MoNb4N5 (P-6m2)

This crystal was modelled from TaNb4N5 (P-6m2; itself made from NbN by substitution) by replacing Ta by Mo.

How was it computed?
Our DFT code relaxed the cell in PBEsol, with our DFT code's soft PAW datasets, plane waves to 420 eV, Gaussian smearing of 0.1 eV. A copy was also relaxed with the hybrid HSE06 (our DFT code).

Computing times, on virtual CPUs of a shared AMD EPYC server
Method | k-points | One run
PBEsol (our DFT code) | 12×12×2 | 23 s on 1 CPU
r2SCAN (our DFT code) | 12×12×2 | 41 s on 1 CPU
mBEEF (VASP) | 12×12×2 | not given
HISS (our DFT code) | 11×11×2 | 63 s on 4 CPUs
HSE06 (our DFT code) | 11×11×2 | 74 s on 4 CPUs
One run is the wall time to compute the 10-atom cell from scratch, at fixed geometry with those k-points, plus any analysis of its bands, orbitals and charges, which differs between methods.

The resistivity is only the part that phonons cause in a perfect, ordered crystal, by the Boltzmann equation with harmonic phonons and no thermal expansion. In tests, half of 74 compounds measured 1.1 to 2 times r2SCAN's value, or 1.2 to 2.1 times PBEsol's, in part from their defects. A quarter measured more, carbides often several times as much, and a few about a third less than was computed. The mean over directions is the inverse of the mean conductivity, and is near a polycrystal's value. HSE06 tends to make a metal's bands too wide and its moments too large, so a GGA is often nearer to measurement.

Where are the atoms?
The crystal is hexagonal (P-6m2). Its primitive cell in POSCAR format:
MoNb4N5
1.0
2.9235 0 0
-1.4618 2.5319 0
0 0 14.1934
N Nb Mo
5 4 1
Direct
0.3333 0.6667 0.798
0.3333 0.6667 0
0.3333 0.6667 0.202
0.3333 0.6667 0.4033
0.3333 0.6667 0.5967
0.6667 0.3333 0.8992
0.6667 0.3333 0.1008
0.6667 0.3333 0.3023
0.6667 0.3333 0.6977
0.6667 0.3333 0.5

What does the calculation predict?
Property | PBEsol | HSE06
Formation energy (eV/atom) | −1.158 | −1.075
Volume per atom (Å³) | 10.51 | 10.50
Resistivity from phonons at 300 K (mean over directions), in μΩ cm | 43.5 | n/a
Bulk modulus (GPa) | 346 | 360

It has no band gap in PBEsol, and the states at the Fermi level are mainly Nb d and Mo d. It has none in HISS or HSE06 either. The machine-learned potential PET-MAD-S 1.6 disagrees on the bulk modulus, giving 255 GPa.

What is known of its stability?
At 0 K, PBEsol finds no imaginary vibration in a supercell of 500 atoms.